Computed properties of PtAgCu2 (Pmm2)

The starting structure is that of Ag (Fm-3m), with 1/2 of the Ag replaced by Cu and 1/4 of the Ag replaced by Pt in one ordered arrangement.

The geometry is from PBEsol (420 eV cutoff) under symmetry constraints. Values from the machine-learned potential SevenNet-0 follow a separate relaxation.

Computing times, on virtual CPUs of a shared Intel Xeon (Granite Rapids) server
Method | k-points | One run
PBEsol | 13×9×6 | 92 s on 1 CPU
r2SCAN | 13×9×6 | 75 s on 1 CPU
SevenNet-0 | n/a | under 1 s on 1 CPU
One run is the wall time to compute the 4-atom cell from scratch, at fixed geometry with those k-points, plus any analysis of its bands, orbitals and charges, which differs between methods.

The plasma energy is the unscreened one, from the bands' slopes on the Fermi surface, which was sampled on a fine grid of its own, and not on the k-mesh. It is not the plasmon's energy, which is shifted by transitions between bands. Among metals that have been measured, Drude fits to optical data mostly come within 10% of such values for simple and noble metals. They are up to about 40% lower for transition metals and their compounds, and lower still for strongly correlated ones. The mean over directions is a root mean square. Spin-orbit coupling can matter with Pt: in tests on metals with 5d elements, it lowered the plasma energy by 5% typically and 17% at most. The resistivity is only the part that phonons cause in a perfect, ordered crystal, by the Boltzmann equation with harmonic phonons and no thermal expansion. In tests, half of 39 compounds measured 1.2 to 2 times PBEsol's, in part from their defects. A third measured more, carbides often several times as much, and a few somewhat less. Spin-orbit coupling is left out, and can matter with Pt: in tests with Ta, W, Re, Ir and Pt, leaving it out put the resistivity 4 to 36% low. The mean over directions is the inverse of the mean conductivity, and is near a polycrystal's value.

data_PtAgCu2
_symmetry_space_group_name_H-M 'Pmm2'
_symmetry_Int_Tables_number 25
_cell_length_a 2.746
_cell_length_b 3.682
_cell_length_c 5.417
_cell_angle_alpha 90
_cell_angle_beta 90
_cell_angle_gamma 90
loop_
_atom_site_label
_atom_site_fract_x
_atom_site_fract_y
_atom_site_fract_z
Cu1 0 0 0.4906
Cu2 0.5 0.5 0.2529
Ag1 0.5 0.5 0.7349
Pt1 0 0 0.0216

Property | PBEsol | SevenNet-0
Formation energy (eV/atom) | 0.003 | −0.006
Volume per atom (Å³) | 13.69 | 14.38
Resistivity from phonons at 300 K (mean over directions), in μΩ cm | 3.7 | n/a
Drude plasma energy (mean over directions), in eV | 6.28 | n/a

It has no band gap in PBEsol.

At 0 K, PBEsol finds no imaginary vibration in a supercell of 96 atoms.